Relaxed structures: ScGaBiAlO6

In ScGaBiAlO6, every Ga atom was replaced by Y, La or Lu. Each began in the structure of ScGaBiAlO6, and the atoms and the lattice relaxed within its symmetry.

ScLuBiAlO6 (R3), held on the lattice of ScGaBiAlO6, relaxed in PBE:
{"group": "R3", "cell": {"a": 5.35, "c": 13.62}, "sites": [["Al", "3a", 0, 0, 0.352], ["Bi", "3a", 0, 0, 0.6213], ["Lu", "3a", 0, 0, 0.8496], ["O", "9b", 0.0181, 0.373, 0.0874], ["O", "9b", 0.098, 0.7217, 0.9254], ["Sc", "3a", 0, 0, 0.1385]]}
